Monoclinic BaSr2Pb3S6 from first principles

This crystal was derived from CaPbS2 (R-3m) by replacing 33.3% of the Ca by Ba in an ordered pattern, then replacing Ca by Sr.

How was it computed?
We optimised the atoms and lattice with plane-wave r2SCAN in our DFT code, keeping the symmetry. We then ran the hybrid HSE06 (VASP) on the result. For comparison we relaxed it with PBEsol (our DFT code).

Computing times, on virtual CPUs of a shared AMD EPYC server
Method | k-points | One run
r2SCAN (our DFT code) | 4×4×4 | 79 s on 1 CPU
PBEsol (our DFT code) | 4×4×4 | 44 s on 1 CPU
MS0 (VASP) | 4×4×4 | not given
r2SCAN+SOC (our DFT code) | 4×4×4 | 82 s on 2 CPUs
HSE06 (VASP) | 3×3×2 | not given
RS-DDH (our DFT code) | 3×3×2 | 79 s on 1 CPU
One run is the wall time to compute the 12-atom cell from scratch, at fixed geometry with those k-points, plus any analysis of its bands, orbitals and charges, which differs between methods. One run of RS-DDH (our DFT code) leaves out the run for its permittivity.

Spin-orbit coupling is left out of the properties listed below, though the crystal holds Pb. The formation energy's elemental references include the S8 molecule. A static permittivity above about 25 can be sensitive to the pseudopotential for Ba. Programs then differ by 10 to 40%, and two that agree can share an error.

What does the calculation predict?
Property | Method and value
Band gap (eV) | r2SCAN gives 2.15, HSE06 gives 2.49, PBEsol gives 1.65
Formation energy (eV/atom) | r2SCAN gives −1.566, PBEsol gives −1.362
Volume per atom (Å³) | r2SCAN gives 28.16, PBEsol gives 27.12
Mean static permittivity | r2SCAN gives 34.3, PBEsol gives 28.2
Bulk modulus (GPa) | PBEsol gives 55

In r2SCAN the gap is direct; the valence edge is mainly S p; the conduction edge is mainly Pb p.

What is known of its stability?
At 0 K, r2SCAN finds no imaginary vibration at the zone centre.

Where are the atoms?
The crystal is monoclinic (C2/m). Its primitive cell in fractional coordinates:
a, b, c = 7.458, 7.462, 7.439 Å; α, β, γ = 109.49°, 80.39°, 120.02°
S 0 0.7382 0.2488
S 0.3445 0.4289 0.2537
S 0.6555 0.0844 0.2537
S 0.6555 0.5711 0.7463
S 0 0.2618 0.7512
S 0.3445 0.9156 0.7463
Ba 0 0 0
Sr 0.3322 0.6661 0
Sr 0.6678 0.3339 0
Pb 0.3364 0.1682 0.5
Pb 0.6636 0.8318 0.5
Pb 0 0.5 0.5